Tetragonal ZrPt5Zn4 from first principles

The starting structure is a calculated one from the Alexandria database (agm003639036).

We optimised the atoms and lattice with plane-wave r2SCAN in our DFT code, keeping the symmetry. For comparison we relaxed it with PBEsol (our DFT code) and the machine-learned potential PET-OMAD-S.

Computing times, on virtual CPUs of a shared Intel Xeon server
Method | k-points | One run
r2SCAN (our DFT code) | 10×10×2 | 94 s on 1 CPU
r2SCAN (VASP) | 10×10×2 | not given
PBEsol (our DFT code) | 10×10×2 | 68 s on 1 CPU
r2SCAN+SOC (our DFT code) | 10×10×2 | 90 s on 2 CPUs
HSE06 (our DFT code) | 10×10×2 | 64 s on 6 CPUs
PET-OMAD-S | n/a | under 1 s on 1 CPU
One run is the wall time to compute the 10-atom cell from scratch, at fixed geometry with those k-points, plus any analysis of its bands, orbitals and charges, which differs between methods.

The density of states is a broadened average over interpolated bands, and can be 20% or more from the value at the Fermi level itself.

The crystal is tetragonal, P4/mmm (No. 123), with a = 2.907 Å, c = 17.584 Å. Its sites are Zn 2g (0, 0, 0.2128), 2g (0, 0, 0.4040); Zr 1a (0, 0, 0); Pt 1d (1/2, 1/2, 1/2), 2h (1/2, 1/2, 0.1158), 2h (1/2, 1/2, 0.3073).

At 0 K, PBEsol finds no imaginary vibration at the zone centre.

Property | r2SCAN | PBEsol | PET-OMAD-S
Formation energy (eV/atom) | −0.704 | −0.649 | −0.646
Volume per atom (Å³) | 14.86 | 14.63 | 14.64
Bulk modulus (GPa) | n/a | 199 | 180
Density of states at E_F (states/eV per atom) | 0.34 | 0.35 | n/a
Shear modulus (GPa) | n/a | 77 | 60
Debye temperature from elasticity (K) | n/a | 308 | 273
Highest phonon at Γ (cm⁻¹) | n/a | 220 | 214

It has no band gap in r2SCAN, and the states at the Fermi level are mainly Zr d and Pt d. It has none in HSE06 either.